Relaxed structures: AgAl5

In AgAl5, one Al atom in 20 (site 1 of 3) was replaced by Ga, Cd or Sn. All runs used one cell of 24 atoms, in which the atoms and the lattice relaxed.

AgAl5 (P4/mmm), relaxed in r2SCAN:
{"group": "P4/mmm", "cell": {"a": 2.871, "c": 11.777}, "sites": [["Ag", "1a", 0, 0, 0], ["Al", "1d", 0.5, 0.5, 0.5], ["Al", "2g", 0, 0, 0.334], ["Al", "2h", 0.5, 0.5, 0.1687]]}

AgAl5 (P4/mmm), relaxed in r2SCAN+SOC:
{"group": "P4/mmm", "cell": {"a": 2.871, "c": 11.774}, "sites": [["Ag", "1a", 0, 0, 0], ["Al", "1d", 0.5, 0.5, 0.5], ["Al", "2g", 0, 0, 0.3339], ["Al", "2h", 0.5, 0.5, 0.1686]]}

AgAl5 (P4/mmm), relaxed in HSE06:
{"group": "P4/mmm", "cell": {"a": 2.891, "c": 11.855}, "sites": [["Ag", "1a", 0, 0, 0], ["Al", "1d", 0.5, 0.5, 0.5], ["Al", "2g", 0, 0, 0.3338], ["Al", "2h", 0.5, 0.5, 0.1687]]}

Ga substituting for Al (site 1 of 3) in AgAl5 (P4/mmm), 1 in 20, relaxed in r2SCAN:
{"group": "I4/mmm", "cell": {"a": 5.746, "c": 23.548}, "sites": [["Ag", "8f", 0.25, 0.25, 0.25], ["Al", "2a", 0, 0, 0], ["Al", "4c", 0, 0.5, 0], ["Al", "4e", 0, 0, 0.1658], ["Al", "4e", 0, 0, 0.3342], ["Al", "8g", 0, 0.5, 0.1657], ["Al", "16m", 0.2496, 0.2496, 0.0833], ["Ga", "2b", 0, 0, 0.5]]}

Ga substituting for Al (site 1 of 3) in AgAl5 (P4/mmm), 1 in 20, relaxed in PBEsol:
{"group": "I4/mmm", "cell": {"a": 5.766, "c": 23.48}, "sites": [["Ag", "8f", 0.25, 0.25, 0.25], ["Al", "2a", 0, 0, 0], ["Al", "4c", 0, 0.5, 0], ["Al", "4e", 0, 0, 0.1676], ["Al", "4e", 0, 0, 0.3324], ["Al", "8g", 0, 0.5, 0.1675], ["Al", "16m", 0.2497, 0.2497, 0.0838], ["Ga", "2b", 0, 0, 0.5]]}

Ga substituting for Al (site 1 of 3) in AgAl5 (P4/mmm), 1 in 20, relaxed in r2SCAN+SOC:
{"group": "I4/mmm", "cell": {"a": 5.745, "c": 23.546}, "sites": [["Ag", "8f", 0.25, 0.25, 0.25], ["Al", "2a", 0, 0, 0], ["Al", "4c", 0, 0.5, 0], ["Al", "4e", 0, 0, 0.1659], ["Al", "4e", 0, 0, 0.3341], ["Al", "8g", 0, 0.5, 0.1657], ["Al", "16m", 0.2496, 0.2496, 0.0833], ["Ga", "2b", 0, 0, 0.5]]}

Ga substituting for Al (site 1 of 3) in AgAl5 (P4/mmm), 1 in 20, relaxed in HSE06:
{"group": "I4/mmm", "cell": {"a": 5.789, "c": 23.697}, "sites": [["Ag", "8f", 0.25, 0.25, 0.25], ["Al", "2a", 0, 0, 0], ["Al", "4c", 0, 0.5, 0], ["Al", "4e", 0, 0, 0.1659], ["Al", "4e", 0, 0, 0.3342], ["Al", "8g", 0, 0.5, 0.1657], ["Al", "16m", 0.2494, 0.2494, 0.0834], ["Ga", "2b", 0, 0, 0.5]]}

Cd substituting for Al (site 1 of 3) in AgAl5 (P4/mmm), 1 in 20, relaxed in r2SCAN:
{"group": "I4/mmm", "cell": {"a": 5.775, "c": 23.711}, "sites": [["Ag", "8f", 0.25, 0.25, 0.25], ["Al", "2a", 0, 0, 0], ["Al", "4c", 0, 0.5, 0], ["Al", "4e", 0, 0, 0.1678], ["Al", "4e", 0, 0, 0.3341], ["Al", "8g", 0, 0.5, 0.1667], ["Al", "16m", 0.2456, 0.2456, 0.085], ["Cd", "2b", 0, 0, 0.5]]}

Cd substituting for Al (site 1 of 3) in AgAl5 (P4/mmm), 1 in 20, relaxed in PBEsol:
{"group": "I4/mmm", "cell": {"a": 5.793, "c": 23.622}, "sites": [["Ag", "8f", 0.25, 0.25, 0.25], ["Al", "2a", 0, 0, 0], ["Al", "4c", 0, 0.5, 0], ["Al", "4e", 0, 0, 0.1692], ["Al", "4e", 0, 0, 0.3324], ["Al", "8g", 0, 0.5, 0.1683], ["Al", "16m", 0.2461, 0.2461, 0.0854], ["Cd", "2b", 0, 0, 0.5]]}

Cd substituting for Al (site 1 of 3) in AgAl5 (P4/mmm), 1 in 20, relaxed in r2SCAN+SOC:
{"group": "I4/mmm", "cell": {"a": 5.774, "c": 23.708}, "sites": [["Ag", "8f", 0.25, 0.25, 0.25], ["Al", "2a", 0, 0, 0], ["Al", "4c", 0, 0.5, 0], ["Al", "4e", 0, 0, 0.1678], ["Al", "4e", 0, 0, 0.334], ["Al", "8g", 0, 0.5, 0.1667], ["Al", "16m", 0.2456, 0.2456, 0.085], ["Cd", "2b", 0, 0, 0.5]]}

Cd substituting for Al (site 1 of 3) in AgAl5 (P4/mmm), 1 in 20, relaxed in HSE06:
{"group": "I4/mmm", "cell": {"a": 5.82, "c": 23.853}, "sites": [["Ag", "8f", 0.25, 0.25, 0.25], ["Al", "2a", 0, 0, 0], ["Al", "4c", 0, 0.5, 0], ["Al", "4e", 0, 0, 0.1678], ["Al", "4e", 0, 0, 0.3343], ["Al", "8g", 0, 0.5, 0.1666], ["Al", "16m", 0.2451, 0.2451, 0.0851], ["Cd", "2b", 0, 0, 0.5]]}

Sn substituting for Al (site 1 of 3) in AgAl5 (P4/mmm), 1 in 20, relaxed in r2SCAN:
{"group": "I4/mmm", "cell": {"a": 5.802, "c": 23.649}, "sites": [["Ag", "8f", 0.25, 0.25, 0.25], ["Al", "2a", 0, 0, 0], ["Al", "4c", 0, 0.5, 0], ["Al", "4e", 0, 0, 0.1687], ["Al", "4e", 0, 0, 0.3343], ["Al", "8g", 0, 0.5, 0.1671], ["Al", "16m", 0.243, 0.243, 0.0863], ["Sn", "2b", 0, 0, 0.5]]}

Sn substituting for Al (site 1 of 3) in AgAl5 (P4/mmm), 1 in 20, relaxed in PBEsol:
{"group": "I4/mmm", "cell": {"a": 5.822, "c": 23.578}, "sites": [["Ag", "8f", 0.25, 0.25, 0.25], ["Al", "2a", 0, 0, 0], ["Al", "4c", 0, 0.5, 0], ["Al", "4e", 0, 0, 0.1705], ["Al", "4e", 0, 0, 0.3327], ["Al", "8g", 0, 0.5, 0.1689], ["Al", "16m", 0.243, 0.243, 0.0868], ["Sn", "2b", 0, 0, 0.5]]}

Sn substituting for Al (site 1 of 3) in AgAl5 (P4/mmm), 1 in 20, relaxed in r2SCAN+SOC:
{"group": "I4/mmm", "cell": {"a": 5.8, "c": 23.645}, "sites": [["Ag", "8f", 0.25, 0.25, 0.25], ["Al", "2a", 0, 0, 0], ["Al", "4c", 0, 0.5, 0], ["Al", "4e", 0, 0, 0.1688], ["Al", "4e", 0, 0, 0.3342], ["Al", "8g", 0, 0.5, 0.1672], ["Al", "16m", 0.2431, 0.2431, 0.0863], ["Sn", "2b", 0, 0, 0.5]]}

Sn substituting for Al (site 1 of 3) in AgAl5 (P4/mmm), 1 in 20, relaxed in HSE06:
{"group": "I4/mmm", "cell": {"a": 5.844, "c": 23.795}, "sites": [["Ag", "8f", 0.25, 0.25, 0.25], ["Al", "2a", 0, 0, 0], ["Al", "4c", 0, 0.5, 0], ["Al", "4e", 0, 0, 0.1688], ["Al", "4e", 0, 0, 0.3346], ["Al", "8g", 0, 0.5, 0.167], ["Al", "16m", 0.2427, 0.2427, 0.0862], ["Sn", "2b", 0, 0, 0.5]]}
